Relaxed structures: WMo2S5Te

In WMo2S5Te, every Mo atom was replaced by V, Ta or Re. Each began in the structure of WMo2S5Te, and the atoms and the lattice relaxed within its symmetry.

WMo2S5Te (Cm), relaxed in SCAN+rVV10 (VASP):
{"group": "Cm", "cell": {"a": 13.162, "b": 3.22, "c": 9.942, "beta": 123.69}, "sites": [["Mo", "2a", 0.1711, 0.5, 0.3381], ["Mo", "2a", 0.3383, 0, 0.6655], ["S", "2a", 0.0554, 0.5, 0.8658], ["S", "2a", 0.1783, 0.5, 0.5843], ["S", "2a", 0.2137, 0, 0.1966], ["S", "2a", 0.3388, 0, 0.9068], ["S", "2a", 0.3891, 0.5, 0.5315], ["Te", "2a", 0.48, 0.5, 0.2514], ["W", "2a", 0.4993, 0.5, 0.9941]]}

WMo2S5Te (Cm), relaxed in HSE06+D3(BJ) (our DFT code):
{"group": "Cm", "cell": {"a": 12.484, "b": 3.173, "c": 9.628, "beta": 122.32}, "sites": [["Mo", "2a", 0.1618, 0.5, 0.3347], ["Mo", "2a", 0.3282, 0, 0.6614], ["S", "2a", 0.1049, 0, 0.469], ["S", "2a", 0.1679, 0.5, 0.0928], ["S", "2a", 0.2807, 0.5, 0.8043], ["S", "2a", 0.327, 0, 0.4142], ["S", "2a", 0.4389, 0, 0.1369], ["Te", "2a", 0.0257, 0, 0.7462], ["W", "2a", 0.0008, 0, 0.0064]]}

WMo2S5Te (Cm), relaxed in LDA (SIESTA):
{"group": "Cm", "cell": {"a": 12.728, "b": 3.196, "c": 9.755, "beta": 122.93}, "sites": [["Mo", "2a", 0.1718, 0.5, 0.339], ["Mo", "2a", 0.339, 0, 0.665], ["S", "2a", 0.0603, 0.5, 0.865], ["S", "2a", 0.1754, 0.5, 0.5858], ["S", "2a", 0.2174, 0, 0.1967], ["S", "2a", 0.3339, 0, 0.9057], ["S", "2a", 0.394, 0.5, 0.5309], ["Te", "2a", 0.4733, 0.5, 0.2527], ["W", "2a", 0.4989, 0.5, 0.9933]]}

WV2S5Te (Cm), spin-polarized, relaxed in rVV10 (our DFT code):
{"group": "Cm", "cell": {"a": 12.814, "b": 3.248, "c": 9.996, "beta": 122.28}, "sites": [["S", "2a", 0.0589, 0.5, 0.8635], ["S", "2a", 0.1829, 0.5, 0.5825], ["S", "2a", 0.2141, 0, 0.2046], ["S", "2a", 0.332, 0, 0.899], ["S", "2a", 0.3885, 0.5, 0.5324], ["Te", "2a", 0.4738, 0.5, 0.2533], ["V", "2a", 0.1736, 0.5, 0.3388], ["V", "2a", 0.3427, 0, 0.6696], ["W", "2a", 0.4976, 0.5, 0.9905]]}

WV2S5Te (Cm), spin-polarized, relaxed in HSE06+D3(BJ) (our DFT code):
{"group": "Cm", "cell": {"a": 12.419, "b": 3.12, "c": 9.634, "beta": 121.55}, "sites": [["S", "2a", 0.0589, 0.5, 0.8602], ["S", "2a", 0.1802, 0.5, 0.5846], ["S", "2a", 0.2182, 0, 0.2012], ["S", "2a", 0.3317, 0, 0.9035], ["S", "2a", 0.3895, 0.5, 0.5298], ["Te", "2a", 0.4732, 0.5, 0.257], ["V", "2a", 0.1725, 0.5, 0.3362], ["V", "2a", 0.3404, 0, 0.6673], ["W", "2a", 0.4994, 0.5, 0.9941]]}

WTa2S5Te (Cm), relaxed in rVV10 (our DFT code):
{"group": "Cm", "cell": {"a": 13.043, "b": 3.371, "c": 10.141, "beta": 121.54}, "sites": [["S", "2a", 0.0639, 0.5, 0.8716], ["S", "2a", 0.1794, 0.5, 0.5848], ["S", "2a", 0.2118, 0, 0.1911], ["S", "2a", 0.3362, 0, 0.9112], ["S", "2a", 0.389, 0.5, 0.5268], ["Ta", "2a", 0.1678, 0.5, 0.3312], ["Ta", "2a", 0.348, 0, 0.679], ["Te", "2a", 0.4713, 0.5, 0.2479], ["W", "2a", 0.4966, 0.5, 0.9903]]}

WTa2S5Te (Cm), relaxed in HSE06+D3(BJ) (our DFT code):
{"group": "Cm", "cell": {"a": 12.437, "b": 3.279, "c": 9.748, "beta": 120.67}, "sites": [["S", "2a", 0.1096, 0, 0.4755], ["S", "2a", 0.1666, 0.5, 0.0849], ["S", "2a", 0.2834, 0.5, 0.8109], ["S", "2a", 0.3248, 0, 0.4147], ["S", "2a", 0.432, 0, 0.1298], ["Ta", "2a", 0.1514, 0.5, 0.3185], ["Ta", "2a", 0.3343, 0, 0.6725], ["Te", "2a", 0.032, 0, 0.7511], ["W", "2a", 0.0019, 0, 0.0081]]}

WRe2S5Te (Cm), relaxed in rVV10 (our DFT code):
{"group": "Cm", "cell": {"a": 13.199, "b": 3.181, "c": 10.033, "beta": 120.93}, "sites": [["Re", "2a", 0.1611, 0.5, 0.3165], ["Re", "2a", 0.353, 0, 0.6927], ["S", "2a", 0.0619, 0.5, 0.8633], ["S", "2a", 0.1865, 0.5, 0.5817], ["S", "2a", 0.2123, 0, 0.1859], ["S", "2a", 0.3369, 0, 0.9173], ["S", "2a", 0.3756, 0.5, 0.5226], ["Te", "2a", 0.4769, 0.5, 0.2583], ["W", "2a", 0.4999, 0.5, 0.9956]]}

WRe2S5Te (Cm), relaxed in SCAN+rVV10 (VASP):
{"group": "Cm", "cell": {"a": 13.212, "b": 3.115, "c": 9.949, "beta": 121.34}, "sites": [["Re", "2a", 0.1601, 0.5, 0.3156], ["Re", "2a", 0.3532, 0, 0.6942], ["S", "2a", 0.0595, 0.5, 0.8633], ["S", "2a", 0.1889, 0.5, 0.5808], ["S", "2a", 0.2104, 0, 0.1859], ["S", "2a", 0.3394, 0, 0.9182], ["S", "2a", 0.3714, 0.5, 0.5222], ["Te", "2a", 0.4806, 0.5, 0.2574], ["W", "2a", 0.0005, 0, 0.9963]]}

WRe2S5Te (Cm), relaxed in HSE06+D3(BJ) (our DFT code):
{"group": "Cm", "cell": {"a": 12.53, "b": 3.076, "c": 9.681, "beta": 119.63}, "sites": [["Re", "2a", 0.147, 0.5, 0.3051], ["Re", "2a", 0.3388, 0, 0.6843], ["S", "2a", 0.1233, 0, 0.4781], ["S", "2a", 0.1666, 0.5, 0.0795], ["S", "2a", 0.2842, 0.5, 0.8171], ["S", "2a", 0.3168, 0, 0.419], ["S", "2a", 0.4349, 0, 0.1388], ["Te", "2a", 0.0249, 0, 0.7406], ["W", "2a", 0.4995, 0.5, 0.0034]]}

WRe2S5Te (Cm), relaxed in LDA (SIESTA):
{"group": "Cm", "cell": {"a": 12.908, "b": 3.109, "c": 9.751, "beta": 121.86}, "sites": [["Re", "2a", 0.1625, 0.5, 0.3166], ["Re", "2a", 0.351, 0, 0.6885], ["S", "2a", 0.0635, 0.5, 0.8642], ["S", "2a", 0.1833, 0.5, 0.5807], ["S", "2a", 0.2166, 0, 0.1883], ["S", "2a", 0.3353, 0, 0.916], ["S", "2a", 0.3789, 0.5, 0.5227], ["Te", "2a", 0.4718, 0.5, 0.2593], ["W", "2a", 0.0011, 0, 0.9976]]}

WV2S5Te (Cm), held on the lattice of WMo2S5Te, spin-polarized, relaxed in r2SCAN+D3(BJ) (our DFT code):
{"group": "Cm", "cell": {"a": 13.024, "b": 3.228, "c": 9.92, "beta": 123.32}, "sites": [["S", "2a", 0.0549, 0.5, 0.8651], ["S", "2a", 0.1858, 0.5, 0.5824], ["S", "2a", 0.2124, 0, 0.2049], ["S", "2a", 0.3369, 0, 0.9004], ["S", "2a", 0.385, 0.5, 0.5311], ["Te", "2a", 0.4773, 0.5, 0.2535], ["V", "2a", 0.1718, 0.5, 0.3363], ["V", "2a", 0.3415, 0, 0.6673], ["W", "2a", 0.4984, 0.5, 0.9929]]}

WV2S5Te (Cm), held on the lattice of WMo2S5Te, spin-polarized, relaxed in rVV10 (our DFT code):
{"group": "Cm", "cell": {"a": 13.091, "b": 3.279, "c": 10.031, "beta": 123.01}, "sites": [["S", "2a", 0.1142, 0, 0.4684], ["S", "2a", 0.1651, 0.5, 0.1005], ["S", "2a", 0.2881, 0.5, 0.7954], ["S", "2a", 0.3143, 0, 0.4172], ["S", "2a", 0.4439, 0, 0.1361], ["Te", "2a", 0.0235, 0, 0.7458], ["V", "2a", 0.1575, 0.5, 0.3311], ["V", "2a", 0.327, 0, 0.6623], ["W", "2a", 0.0026, 0, 0.0093]]}

WV2S5Te (Cm), held on the lattice of WMo2S5Te, spin-polarized, relaxed in HSE06+D3(BJ) (our DFT code):
{"group": "Cm", "cell": {"a": 12.478, "b": 3.173, "c": 9.621, "beta": 122.27}, "sites": [["S", "2a", 0.1109, 0, 0.4699], ["S", "2a", 0.1675, 0.5, 0.0974], ["S", "2a", 0.282, 0.5, 0.7968], ["S", "2a", 0.3191, 0, 0.4161], ["S", "2a", 0.4411, 0, 0.1377], ["Te", "2a", 0.0266, 0, 0.744], ["V", "2a", 0.1598, 0.5, 0.3339], ["V", "2a", 0.3282, 0, 0.6642], ["W", "2a", 0.0009, 0, 0.0062]]}
